Crystal record: Fe4NiAl5 (P4/mmm)

The starting structure is a calculated one from the Alexandria database (agm003644404).

PBEsol: plane-wave DFT (our DFT code), gave the structure
HSE06: hybrid DFT (our DFT code), at the PBEsol geometry
MACE-MPA-0: machine-learned potential, relaxed for itself

Computing times, on virtual CPUs of a shared AMD EPYC server
Method | k-points | One run
PBEsol (our DFT code) | 11×11×2 | 51 s on 1 CPU
r2SCAN (our DFT code) | 11×11×2 | 44 s on 1 CPU
HSE06 (our DFT code) | 10×10×2 | 52 s on 6 CPUs
MACE-MPA-0 | n/a | under 1 s on 1 CPU
PBEsol+DMFT (w2dynamics) | 12×12×2 | not given
One run is the wall time to compute the 10-atom cell from scratch, at fixed geometry with those k-points, plus any analysis of its bands, orbitals and charges, which differs between methods. DMFT's k-points and times are for primitive cells, which can have fewer atoms, and one run covers its bands and all the iterations of its loop.

HSE06 tends to make a metal's bands too wide and its moments too large, so a GGA is often nearer to measurement. The density of states is a broadened average over interpolated bands, and can be 20% or more from the value at the Fermi level itself. Bulk Fe4NiAl5 was computed with parallel spins. At its relaxed geometry under PBEsol, one antiparallel start ends within 15 meV per magnetic atom, so the true order is left open.

The crystal is tetragonal (P4/mmm). Its primitive cell in extended XYZ format, in Å:
10
Lattice="2.8557 0 0 0 2.8557 0 0 0 14.1387" pbc="T T T"
Al 1.428 1.428 7.069
Al 1.428 1.428 1.458
Al 1.428 1.428 12.68
Al 1.428 1.428 4.228
Al 1.428 1.428 9.911
Fe 0 0 2.818
Fe 0 0 11.32
Fe 0 0 5.654
Fe 0 0 8.485
Ni 0 0 0

At 0 K, PBEsol finds no imaginary vibration at the zone centre, though r2SCAN in our DFT code finds it unstable against strain.

Property | Method and value
Formation energy (eV/atom) | PBEsol gives −0.426, MACE-MPA-0 gives −0.403
Spin moment per atom (μB) | PBEsol gives 0.23, HSE06 gives 0.54
Volume per atom (Å³) | PBEsol gives 11.53, MACE-MPA-0 gives 11.72
Bulk modulus (GPa) | PBEsol gives 187, MACE-MPA-0 gives 153
Density of states at E_F (states/eV per atom) | PBEsol gives 0.94, HSE06 gives 0.27
Shear modulus (GPa) | PBEsol gives 108, MACE-MPA-0 gives 94

It has no band gap in PBEsol, and the states at the Fermi level are mainly Fe d. It has none in HSE06 either. The force field EAM disagrees on the shear modulus, giving 37 GPa. BEEF-vdW in the program VASP disagrees on the spin moment per atom, giving 0.05 μB. Dynamical mean-field theory (PBEsol+DMFT in w2dynamics; U = 6.6 eV and J = 0.82 eV on Fe d; U = 8.5 eV and J = 0.93 eV on Ni d) describes the paramagnet at 600 K. Such results depend on U and J. The paramagnet is a Fermi liquid. It has a mass enhancement of 1.7 and no large unscreened d moment.